Crystal record: Sn2CdBi2 (I4/mmm)

Sn2CdBi2 was modelled from Sn2HgBi2 (I4/mmm) by replacing Hg by Cd.

We optimised the atoms and lattice with plane-wave r2SCAN in our DFT code, keeping the symmetry. For comparison we relaxed it with PBEsol (our DFT code) and the machine-learned potential PET-OMat-S.

Computing times, on virtual CPUs of a shared AMD EPYC server
Method | k-points | One run
r2SCAN (our DFT code) | 8×8×8 | 42 s on 1 CPU
r2SCAN (GPAW) | 8×8×8 | not given
PBEsol (our DFT code) | 8×8×8 | 32 s on 1 CPU
r2SCAN+SOC (our DFT code) | 8×8×8 | 54 s on 2 CPUs
HSE06 (our DFT code) | 7×7×7 | 45 s on 6 CPUs
PET-OMat-S | n/a | under 1 s on 1 CPU
One run is the wall time to compute the 5-atom cell from scratch, at fixed geometry with those k-points, plus any analysis of its bands, orbitals and charges, which differs between methods.

The cell's proportions changed by 44% as it relaxed. A machine-learned potential finds that this structure, once disturbed, distorts and gains at least 76 meV per atom. The density of states is a broadened average over interpolated bands, and can be 20% or more from the value at the Fermi level itself.

data_Sn2CdBi2
_symmetry_space_group_name_H-M 'I4/mmm'
_symmetry_Int_Tables_number 139
_cell_length_a 4.158
_cell_length_b 4.158
_cell_length_c 17.496
_cell_angle_alpha 90
_cell_angle_beta 90
_cell_angle_gamma 90
loop_
_atom_site_label
_atom_site_fract_x
_atom_site_fract_y
_atom_site_fract_z
Sn1 0 0.5 0.25
Cd1 0 0 0
Bi1 0 0 0.4091

At 0 K, PBEsol finds it unstable, with imaginary vibration at the zone centre (down to 60i cm⁻¹). In r2SCAN it is unstable against its elements.

Formation energy (eV/atom): r2SCAN gives 0.239, PBEsol gives 0.139, PET-OMat-S gives 0.160
Volume per atom (Å³): r2SCAN gives 30.26, PBEsol gives 29.27, PET-OMat-S gives 30.98
Density of states at E_F (states/eV per atom): r2SCAN gives 0.51, PBEsol gives 0.51
Highest phonon at Γ (cm⁻¹): PBEsol gives 172, PET-OMat-S gives 157

It has no band gap in r2SCAN, and the states at the Fermi level are mainly Bi p and Sn p. It has none in HSE06 either. SOGGA11 in the program VASP has no result, as its relaxation didn't settle in 14 steps.